Crystal record: Cu4Ag4Ge (I4/mmm)

This crystal was derived from Cu8Ge (I4/mmm) by replacing 50% of the Cu by Ag in an ordered pattern.

We optimised the atoms and lattice with plane-wave r2SCAN in our DFT code, keeping the symmetry. For comparison we relaxed it with the hybrid HSE06 (our DFT code), PBEsol (our DFT code) and the machine-learned potential SevenNet-0.

Computing times, on virtual CPUs of a shared AMD EPYC server
Method | k-points | One run
r2SCAN (our DFT code) | 9×9×9 | 82 s on 1 CPU
PBEsol (our DFT code) | 9×9×9 | 56 s on 1 CPU
r2SCAN-L (VASP) | 9×9×9 | not given
r2SCAN+D3(BJ) (our DFT code) | 9×9×9 | 56 s on 1 CPU
HSE06 (our DFT code) | 9×9×9 | 43 s on 16 CPUs
SevenNet-0 | n/a | under 1 s on 1 CPU
One run is the wall time to compute the 9-atom cell from scratch, at fixed geometry with those k-points, plus any analysis of its bands, orbitals and charges, which differs between methods.

HSE06 tends to make a metal's bands too wide and its moments too large, so a GGA is often nearer to measurement. The density of states is a broadened average over interpolated bands, and can be 20% or more from the value at the Fermi level itself.

The crystal is tetragonal (I4/mmm). Its primitive cell in fractional coordinates:
a, b, c = 6.144, 6.144, 6.144 Å; α, β, γ = 95.82°, 95.82°, 142.87°
Ag 0.331 0.331 0.6619
Ag 0.669 0.669 0.3381
Ag 0.331 0.669 0
Ag 0.669 0.331 0
Cu 0 0.3497 0.3497
Cu 0 0.6503 0.6503
Cu 0.3497 0 0.3497
Cu 0.6503 0 0.6503
Ge 0 0 0

Property | r2SCAN | HSE06 | PBEsol | SevenNet-0
Formation energy (eV/atom) | 0.152 | 0.106 | 0.106 | 0.104
Volume per atom (Å³) | 14.75 | 15.18 | 14.38 | 15.20
Bulk modulus (GPa) | n/a | n/a | 129 | 105
Density of states within 0.4 eV of E_F (states/eV per atom) | 0.27 | 0.22 | 0.29 | n/a
Shear modulus (GPa) | n/a | n/a | 29 | 19
Debye temperature from elasticity (K) | n/a | n/a | 240 | 198

It has no band gap in r2SCAN. It has none in HSE06 either.

At 0 K, r2SCAN finds no imaginary vibration at the zone centre. In r2SCAN it is unstable against its elements.